Crystal record: SnPdSe4 (P2/m)

SnPdSe4 was derived from ZrPdTe4 (P2/m; itself made from PdTe2 by substitution) by replacing Te by Se, then replacing Zr by Sn.

Method
Structure relaxed by rev-vdW-DF2 in the program VASP.

Computing times, on virtual CPUs of a shared server
Method | k-points | One run
rev-vdW-DF2 (VASP) | 6×10×6 | 4.8 min on 2 CPUs
r2SCAN+rVV10 (VASP) | 6×10×6 | 14 min on 2 CPUs
One run is the wall time to compute the 6-atom cell from scratch, at fixed geometry with those k-points, plus any analysis of its bands, orbitals and charges, which differs between methods.

The density of states is a broadened average over interpolated bands, and can be 20% or more from the value at the Fermi level itself.

Structure
The crystal is monoclinic (P2/m). Its primitive cell in fractional coordinates:
a, b, c = 5.267, 3.867, 6.631 Å; α, β, γ = 90°, 89.48°, 90°
Sn 0 0.5 0.5
Pd 0 0 0
Se 0.2584 0.5 0.1435
Se 0.7104 0 0.3161
Se 0.2896 0 0.6839
Se 0.7416 0.5 0.8565

Properties
Formation energy (eV/atom): rev-vdW-DF2 gives −0.326
Volume per atom (Å³): rev-vdW-DF2 gives 22.51
Density of states at E_F (states/eV per atom): rev-vdW-DF2 gives 0.26

It has no band gap in rev-vdW-DF2, and the states at the Fermi level are mainly Se p. Local-orbital vdW-DF in the program SIESTA disagrees on the volume per atom, giving 26.83 Å³.